Computed properties of NbPd6Au2 (Immm)

This crystal was modelled from NbPd8 (I4/mmm) by replacing 25% of the Pd by Au in an ordered pattern.

Method
We optimised the atoms and lattice with plane-wave r2SCAN in VASP, keeping the symmetry. For comparison we relaxed it with PBEsol (Quantum ESPRESSO) and the machine-learned potential PET-OMAD-S.

Computing times, on virtual CPUs of a shared Intel Xeon server
Method | k-points | One run
r2SCAN (VASP) | 9×9×9 | not given
r2SCAN (GPAW) | 9×9×9 | 18 min on 8 CPUs
PBEsol (Quantum ESPRESSO) | 9×9×9 | not given
PET-OMAD-S | n/a | under 1 s on 1 CPU
PBEsol+DMFT (w2dynamics) | 10×10×10 | not given
One run is the wall time to compute the 9-atom cell from scratch, at fixed geometry with those k-points, plus any analysis of its bands, orbitals and charges, which differs between methods. DMFT's k-points and times are for primitive cells, which can have fewer atoms, and one run covers its bands and all the iterations of its loop.

The density of states is a broadened average over interpolated bands, and can be 20% or more from the value at the Fermi level itself.

Structure
data_NbPd6Au2
_symmetry_space_group_name_H-M 'Immm'
_symmetry_Int_Tables_number 71
_cell_length_a 3.917
_cell_length_b 8.43
_cell_length_c 8.542
_cell_angle_alpha 90
_cell_angle_beta 90
_cell_angle_gamma 90
loop_
_atom_site_label
_atom_site_fract_x
_atom_site_fract_y
_atom_site_fract_z
Nb1 0 0 0
Pd1 0 0.3383 0.3394
Pd2 0 0.3256 0
Au1 0 0 0.3327

Properties
Property | Method and value
Formation energy (eV/atom) | r2SCAN gives −0.306, PBEsol gives −0.304, PET-OMAD-S gives −0.309
Volume per atom (Å³) | r2SCAN gives 15.67, PBEsol gives 15.27, PET-OMAD-S gives 15.22
Bulk modulus (GPa) | PET-OMAD-S gives 189
Density of states within 0.4 eV of E_F (states/eV per atom) | r2SCAN gives 0.45, PBEsol gives 0.51

It has no band gap in r2SCAN, and the states at the Fermi level are mainly Pd d. Dynamical mean-field theory (PBEsol+DMFT in w2dynamics; U = 3 eV and J = 0.48 eV on Nb d; U = 5.1 eV and J = 0.7 eV on Pd d) describes the paramagnet at 600 K. Such results depend on U and J. The paramagnet is a Fermi liquid. It has a mass enhancement of 1.1 and no large unscreened d moment.

Stability
At 0 K, PET-OMAD-S finds no imaginary vibration in a supercell of 72 atoms. Its r2SCAN energy of mixing from NbPd8 and NbAu8 in the I4/mmm structure is −84 meV/atom.